Ti3TaCo4Ge4 (Pmm2)

Ti3TaCo4Ge4 was built from Ti3TaCo4Al4 (Pmm2; itself made from TiAl2 by substitution) by replacing Al by Ge.

Structure relaxed by PBEsol in our DFT code. Also run on that structure: the hybrid HISS (our DFT code). Relaxed separately: the machine-learned potential MACE-MPA-0.

Computing times, on virtual CPUs of a shared AMD EPYC server
Method | k-points | One run
PBEsol (our DFT code) | 9×9×3 | 1.8 min on 1 CPU
r2SCAN (VASP) | 9×9×3 | not given
HISS (our DFT code) | 9×9×3 | 3.4 min on 8 CPUs
MACE-MPA-0 | n/a | under 1 s on 1 CPU
One run is the wall time to compute the 12-atom cell from scratch, at fixed geometry with those k-points, plus any analysis of its bands, orbitals and charges, which differs between methods.

The properties listed below are for a state with no moment on Co. HISS tends to make a metal's bands too wide and its moments too large, so a GGA is often nearer to measurement. HISS is a doubly range-separated hybrid on PBE, with exact exchange only at middle range. The density of states is a broadened average over interpolated bands, and can be 20% or more from the value at the Fermi level itself.

The crystal is orthorhombic (Pmm2). Its primitive cell in JSON:
{"lattice_angstrom": [[-3.415, 0.0, 0.0], [0.0, -3.7883, 0.0], [0.0, 0.0, 12.4396]], "species": ["Ge", "Ge", "Ge", "Ge", "Ti", "Ti", "Ti", "Co", "Co", "Co", "Co", "Ta"], "fractional": [[0.0, 0.5, 0.012], [0.5, 0.5, 0.798], [0.0, 0.0, 0.5085], [0.0, 0.5, 0.3191], [0.5, 0.0, 0.3497], [0.5, 0.0, 0.6575], [0.0, 0.0, 0.1673], [0.5, 0.0, 0.0244], [0.5, 0.5, 0.1671], [0.5, 0.5, 0.496], [0.0, 0.5, 0.6519], [0.0, 0.0, 0.8485]]}

Method | Formation energy (eV/atom) | Volume per atom (Å³) | Bulk modulus (GPa) | Density of states within 0.4 eV of E_F (states/eV per atom)
PBEsol | −0.386 | 13.41 | n/a | 0.91
HISS | n/a | n/a | n/a | 0.43
MACE-MPA-0 | −0.332 | 13.90 | 145 | n/a

It has no band gap in PBEsol, and the states at the Fermi level are mainly Co d and Ti d. It has none in HISS either. The hybrid HSE06 in our DFT code has no result, as it relaxes the parent to another structure.

At 0 K, MACE-MPA-0 finds it unstable, with imaginary vibration in a supercell of 48 atoms (down to 75i cm⁻¹).